Rb2MgCoF6 (P4/mmm)

The starting structure is that of K2MgCuF6 (P4/mmm), with Cu replaced by Co, and K replaced by Rb.

Method
VASP relaxed the atoms and the lattice in PBE+U, with PBE PAW potentials (F, Mg, Co, Rb_sv), a 520 eV cutoff, Gaussian smearing of 0.05 eV, U = 3.32 eV on Co d and 4×4×3 k-points along the computed cell's own vectors. r2SCAN was run once at that geometry, with no U, from the same starting spins. The spins are collinear and spin–orbit coupling is left out, so no moment has an orbital part. An atom's moment is the part within a sphere round it, so the atoms' moments needn't add up to the cell's. In a test, such moments on V to Ni lay typically 0.2 to 0.4 μB from measured ordered moments. In a test, a search of spin orders like the one below ended with antiparallel spins for three in four known antiferromagnets, and with parallel ones for seven in eight ferromagnets.

Computing times, on virtual CPUs of a shared Intel Xeon server
Method | k-points | Work | Runs | Total CPU time
PBE+U (VASP) | 4×4×3 | 1 cell of 20 atoms, relaxed | 8 | 2.1 h
r2SCAN (VASP) | 4×4×3 | 1 cell of 20 atoms, fixed geometry | 1 | 45 min
A total includes any relaxation, mostly from another method's geometry, and further runs for band edges, spin states, other properties or references, whose cells and meshes can differ.

The PBE+U formation energy is against the pure elements, each relaxed by the same method but with no U on Co. It includes the fitted corrections of Wang et al. (2021) that the Materials Project uses: −0.462 eV for each F and −1.638 eV for each Co. In a test on known compounds, such values lay typically 0.05 eV per atom from measured enthalpies, and over 0.18 in one case of ten. It doesn't show whether the crystal is stable against other compounds.

Structure
The crystal is tetragonal (P4/mmm). Its 20-atom cell in extended XYZ format, in Å:
20
Lattice="-4.1177 -4.1177 0 -4.1177 4.1177 0 0 0 -8.4187" pbc="T T T"
F 0 0 -6.262
F 0 0 -2.157
F -4.118 -2.059 0
F -4.118 -2.059 -4.209
F -6.177 0 0
F -6.177 0 -4.209
F -4.118 0 -6.262
F -4.118 0 -2.157
F -4.118 2.059 0
F -4.118 2.059 -4.209
F -2.059 0 0
F -2.059 0 -4.209
Mg 0 0 -4.209
Mg -4.118 0 -4.209
Co 0 0 0
Co -4.118 0 0
Rb -2.059 -2.059 -6.29
Rb -2.059 -2.059 -2.128
Rb -2.059 2.059 -6.29
Rb -2.059 2.059 -2.128

Spin moments in μB, in the same order of atoms:
PBE+U: 0.02 0.02 0.00 0.00 0.00 0.00 −0.02 −0.02 0.00 0.00 0.00 0.00 0.00 0.00 2.77 −2.77 0.00 0.00 0.00 0.00
r2SCAN: 0.02 0.02 0.00 0.00 0.00 0.00 −0.02 −0.02 0.00 0.00 0.00 0.00 0.00 0.00 2.72 −2.72 0.00 0.00 0.00 0.00

Results
Property | Method and value
Net spin moment of the 20-atom cell | PBE+U gives 0.00 μB, r2SCAN gives 0.00 μB
Formation energy | PBE+U gives −3.076 eV/atom
Volume | PBE+U gives 14.27 Å³ per atom

In PBE+U the state given has antiparallel spins that cancel, and a gap at the computed k-points. Its spins started with sizes of 4 μB on Co. The cell was doubled to hold this order. The crystal was first relaxed from a start with parallel spins, and two other patterns of signs were then tried at that geometry. The lower lay 40 meV per atom of Co below the first state, so it was relaxed in its turn and is the one given. The first had parallel spins, with a net moment of 6.00 μB for this cell. An order that wasn't tried may lie lower. The relaxation kept the symmetry of the atoms and their starting spins. Any distortions of under 0.02 Å were then averaged out.